Crystal record: Ti3Ir2NiIn2Si (Amm2)

This crystal was derived from Ti3Ir2NiGa3 (P-62m) by replacing 33.3% of the Ga by Si in an ordered pattern, then replacing Ga by In.

Method
Our DFT code relaxed the cell in r2SCAN, with our DFT code's soft PAW datasets, plane waves to 500 eV, Gaussian smearing of 0.1 eV. A copy was also relaxed with the machine-learned potential SevenNet-l3i5.

Computing times, on virtual CPUs of a shared AMD EPYC server
Method | k-points | One run
r2SCAN (our DFT code) | 5×5×11 | 1.8 min on 1 CPU
r2SCAN (VASP) | 5×5×11 | not given
r2SCAN (our DFT code, second run) | 5×5×11 | 53 s on 1 CPU
SevenNet-l3i5 | n/a | under 1 s on 1 CPU
One run is the wall time to compute the 9-atom cell from scratch, at fixed geometry with those k-points, plus any analysis of its bands, orbitals and charges, which differs between methods.

The properties listed below are for a state with no moment on Ni.

Properties
Property | r2SCAN | SevenNet-l3i5
Formation energy (eV/atom) | −0.673 | −0.636
Volume per atom (Å³) | 15.63 | 15.95
Bulk modulus (GPa) | n/a | 126

It has no band gap in r2SCAN.

Stability
At 0 K, SevenNet-l3i5 finds it unstable, with imaginary vibration in a supercell of 36 atoms (down to 61i cm⁻¹).

Structure
The crystal is orthorhombic (Amm2). Its primitive cell in extended XYZ format, in Å:
9
Lattice="7.4123 0 0 -3.7062 6.2545 0 0 0 3.0336" pbc="T T T"
Ti 3.09 0 0
Ti 2.265 3.88 0
Ti 5.971 2.374 0
Ni 7.04 0 0
Si 5.352 0 1.517
In 1.03 1.617 1.517
In -2.676 4.637 1.517
Ir 0.082 4.212 1.517
Ir 3.789 2.042 1.517